Relaxed structures: GaPSSe3

One point defect at a time was put into GaPSSe3: P vacancy; S-on-Se antisite (site 1 of 3). The perfect cell has 36 atoms. Its lattice was held, and the atoms relaxed.

GaPSSe3 (P1), relaxed in HSE06:
36
Lattice="-2.9983 -8.8773 -4.5765 3.0211 -8.8582 4.5841 -5.5967 0.02 9.1717" pbc="T T T"
Se -1.674 -10.487 -1.126
Se -1.682 -4.575 -1.128
Se -1.327 -13.472 1.166
Se -4.436 -10.184 1.181
Se -1.334 -7.56 1.163
Se -1.342 -1.648 1.161
P 0.012 -14.796 2.327
P -5.804 -8.884 2.33
P 0.004 -8.884 2.324
P -0.003 -2.972 2.322
S -1.225 -16.023 3.409
S -7.04 -10.111 3.412
S -1.232 -10.111 3.407
S -1.24 -4.199 3.404
Se -4.468 -13.433 3.461
Se -4.476 -7.521 3.459
Se 1.332 -7.521 3.453
Ga -2.778 -14.768 4.591
Ga -8.594 -8.856 4.595
Ga -2.786 -8.856 4.589
Ga -2.793 -2.944 4.586
Se -4.136 -4.594 5.748
Se -4.121 -16.418 5.753
Se -1.423 -13.13 5.762
Se -4.129 -10.506 5.75
Se -7.238 -7.218 5.765
Se -1.43 -7.218 5.76
P -2.79 -11.83 6.911
P -2.798 -5.918 6.909
S -4.027 -13.057 7.994
Se -1.463 -10.467 8.04
S -4.034 -7.145 7.991
Ga -5.58 -11.802 9.176
Ga -5.588 -5.89 9.174
Se -4.225 -10.164 10.347
Se -4.232 -4.252 10.344

A neutral P vacancy in GaPSSe3 (P1), 36-atom cell, spin-polarized, relaxed in HSE06:
35
Lattice="-2.9983 -8.8773 -4.5765 3.0211 -8.8582 4.5841 -5.5967 0.02 9.1717" pbc="T T T"
Se -1.643 -10.554 -1.192
Se -2.213 -5.328 -1.131
S -3.755 -6.875 -0.761
Ga -0.016 -17.579 -0.043
Ga -0.18 -6.105 0.059
Se -1.051 -14.106 0.558
Se -1.378 -7.942 1.07
Se -1.356 -1.452 1.221
Se -4.405 -10.143 1.294
P -0.038 -9.175 2.31
P -0.083 -2.935 2.273
P -5.743 -8.771 2.397
Se 1.216 -7.635 3.26
S -1.302 -4.119 3.419
Se -4.34 -13.418 3.518
S -1.311 -10.219 3.524
S -6.989 -9.958 3.531
Se -4.416 -7.399 3.508
Ga -2.747 -8.769 4.621
Ga -2.562 -14.665 4.703
Ga -2.804 -2.845 4.669
Se -4.006 -16.304 5.77
Se -1.291 -12.92 5.797
Se -4.097 -10.363 5.821
Se -1.387 -7.142 5.803
Se -4.101 -4.518 5.872
P -2.696 -11.66 6.921
P -2.749 -5.868 7.003
S -3.886 -13.021 7.857
S -4.026 -7.117 8.034
Se -1.443 -10.32 8.157
Ga -5.625 -12.017 9.002
Se -4.695 -15.362 9.875
Se -4.464 -4.295 10.208
Se -4.311 -10.612 10.492

A neutral P vacancy in GaPSSe3 (P1), 36-atom cell, spin-polarized, relaxed in PBEsol:
35
Lattice="-2.9149 -8.5854 -4.5601 2.9186 -8.5708 4.5872 -5.4335 0.0033 9.1649" pbc="T T T"
Se -1.649 -10.107 -1.096
Se -2.14 -5.01 -1.076
S -3.617 -6.662 -0.825
Ga -0.019 -17.016 0
Ga -0.15 -5.888 0.069
Se -1.056 -13.677 0.655
Se -1.416 -7.692 1.071
Se -1.398 -1.435 1.21
Se -4.198 -9.796 1.257
P -0.045 -8.902 2.333
P -0.072 -2.863 2.291
P -5.606 -8.504 2.389
Se 1.114 -7.304 3.346
S -1.253 -4.104 3.435
Se -4.246 -12.893 3.532
S -1.323 -9.996 3.514
S -6.813 -9.757 3.505
Se -4.357 -7.071 3.538
Ga -2.69 -8.485 4.6
Ga -2.725 -2.765 4.644
Ga -2.514 -14.195 4.704
Se -4.014 -15.783 5.755
Se -1.173 -12.521 5.821
Se -4.085 -10.044 5.789
Se -1.261 -6.901 5.752
Se -4.081 -4.394 5.839
P -2.636 -11.274 6.917
P -2.677 -5.698 6.984
S -3.78 -12.682 7.865
S -3.915 -6.994 8.013
Se -1.423 -9.887 8.156
Ga -5.467 -11.62 9.036
Se -4.465 -14.876 9.89
Se -4.195 -4.173 10.233
Se -4.081 -10.304 10.522

A neutral P vacancy in GaPSSe3 (P1), 36-atom cell, spin-polarized, relaxed in r2SCAN:
35
Lattice="-2.9815 -8.8048 -4.5778 2.9897 -8.7799 4.5834 -5.5642 0.0163 9.1804" pbc="T T T"
Se -1.648 -10.444 -1.167
Se -2.184 -5.211 -1.081
S -3.727 -6.795 -0.787
Ga -0.022 -17.444 -0.039
Ga -0.171 -6.046 0.065
Se -1.06 -14 0.585
Se -1.386 -7.868 1.078
Se -1.366 -1.457 1.212
Se -4.367 -10.051 1.266
P -0.048 -9.114 2.316
P -0.082 -2.924 2.286
P -5.72 -8.701 2.389
Se 1.199 -7.568 3.268
S -1.296 -4.121 3.432
Se -4.319 -13.276 3.506
S -1.328 -10.167 3.519
S -6.955 -9.912 3.516
Se -4.402 -7.316 3.509
Ga -2.743 -8.697 4.616
Ga -2.562 -14.53 4.7
Ga -2.794 -2.826 4.666
Se -4.023 -16.151 5.762
Se -1.282 -12.813 5.82
Se -4.114 -10.266 5.813
Se -1.366 -7.087 5.794
Se -4.111 -4.475 5.873
P -2.706 -11.552 6.927
P -2.741 -5.823 7.002
S -3.89 -12.928 7.854
S -4.009 -7.084 8.038
Se -1.45 -10.204 8.161
Ga -5.604 -11.92 9.026
Se -4.651 -15.253 9.868
Se -4.398 -4.269 10.233
Se -4.268 -10.543 10.509

A neutral S-on-Se antisite (site 1 of 3) in GaPSSe3 (P1), 36-atom cell, relaxed in HSE06:
36
Lattice="-2.9983 -8.8773 -4.5765 3.0211 -8.8582 4.5841 -5.5967 0.02 9.1717" pbc="T T T"
Se -1.672 -4.624 -1.189
Se -1.665 -10.49 -1.126
Ga 0.006 -17.685 0.045
Se -1.309 -13.516 1.124
Se -4.446 -10.183 1.219
Se -1.328 -7.569 1.159
Se -1.345 -1.63 1.172
P 0.019 -14.855 2.284
P 0.01 -8.89 2.325
P -0.005 -2.966 2.32
P -5.801 -8.855 2.356
S -1.23 -16.046 3.393
S -1.229 -10.109 3.412
Se 1.321 -7.502 3.45
S -1.24 -4.188 3.409
Se -4.461 -13.434 3.46
S -7.039 -10.053 3.474
Se -4.462 -7.494 3.465
Ga -2.763 -14.768 4.58
Ga -2.786 -8.849 4.589
Ga -2.793 -2.936 4.6
Se -1.407 -13.127 5.748
Se -4.121 -10.507 5.749
Se -4.113 -16.404 5.756
S -7.375 -7.233 5.806
Se -1.424 -7.215 5.757
Se -4.134 -4.593 5.753
P -2.776 -11.832 6.903
P -2.793 -5.919 6.908
S -4.014 -13.06 7.983
Se -1.457 -10.466 8.039
S -4.025 -7.154 7.987
Ga -5.57 -11.813 9.168
Ga -5.585 -5.904 9.16
Se -4.245 -4.247 10.329
Se -4.22 -10.177 10.356

A neutral S-on-Se antisite (site 1 of 3) in GaPSSe3 (P1), 36-atom cell, relaxed in PBEsol:
36
Lattice="-2.9149 -8.5854 -4.5601 2.9186 -8.5708 4.5872 -5.4335 0.0033 9.1649" pbc="T T T"
Se -1.654 -10.055 -1.078
Se -1.648 -4.38 -1.149
Ga -0.009 -17.109 0.069
Se -1.368 -13.084 1.125
Se -4.22 -9.841 1.21
Se -1.379 -7.324 1.162
Se -1.397 -1.593 1.158
P 0.003 -14.379 2.304
P 0.004 -8.609 2.334
P -0.01 -2.882 2.324
P -5.635 -8.579 2.367
S -1.213 -15.622 3.408
S -1.198 -9.881 3.416
S -1.208 -4.155 3.412
Se -4.374 -12.915 3.503
S -6.833 -9.827 3.489
Se -4.355 -7.162 3.495
Se 1.248 -7.165 3.49
Ga -2.694 -14.293 4.592
Ga -2.708 -8.568 4.589
Ga -2.707 -2.85 4.603
Se -1.278 -12.693 5.736
Se -4.096 -10.184 5.74
Se -1.294 -6.968 5.733
Se -4.11 -4.453 5.746
Se -4.096 -15.886 5.756
S -7.067 -7.011 5.815
P -2.708 -11.465 6.91
P -2.726 -5.746 6.907
S -3.916 -12.74 7.985
S -3.922 -7.032 7.981
Se -1.452 -10.045 8.073
Ga -5.41 -11.435 9.175
Ga -5.417 -5.726 9.162
Se -3.998 -9.834 10.329
Se -4.021 -4.106 10.305

A neutral S-on-Se antisite (site 1 of 3) in GaPSSe3 (P1), 36-atom cell, relaxed in r2SCAN:
36
Lattice="-2.9815 -8.8048 -4.5778 2.9897 -8.7799 4.5834 -5.5642 0.0163 9.1804" pbc="T T T"
Se -1.663 -4.561 -1.186
Se -1.66 -10.377 -1.125
Ga -0.007 -17.536 0.043
Se -1.336 -13.393 1.124
Se -4.4 -10.101 1.217
Se -1.349 -7.495 1.159
Se -1.36 -1.613 1.167
P 0.004 -14.731 2.285
P 0 -8.815 2.327
P -0.01 -2.944 2.323
P -5.772 -8.788 2.362
S -1.237 -15.937 3.395
S -1.232 -10.049 3.413
S -1.238 -4.178 3.413
Se -4.442 -13.303 3.466
S -7.003 -10 3.48
Se -4.442 -7.411 3.477
Se 1.307 -7.412 3.452
Ga -2.757 -14.647 4.583
Ga -2.776 -8.777 4.593
Ga -2.776 -2.913 4.606
Se -1.388 -13.021 5.748
Se -4.125 -16.262 5.757
Se -4.127 -10.417 5.751
S -7.309 -7.177 5.81
Se -1.403 -7.156 5.755
Se -4.137 -4.546 5.758
P -2.773 -11.738 6.911
P -2.787 -5.874 6.914
S -4.005 -12.978 7.993
Se -1.459 -10.355 8.045
S -4.015 -7.121 7.991
Ga -5.546 -11.714 9.178
Ga -5.557 -5.857 9.168
Se -4.202 -4.215 10.333
Se -4.18 -10.089 10.355
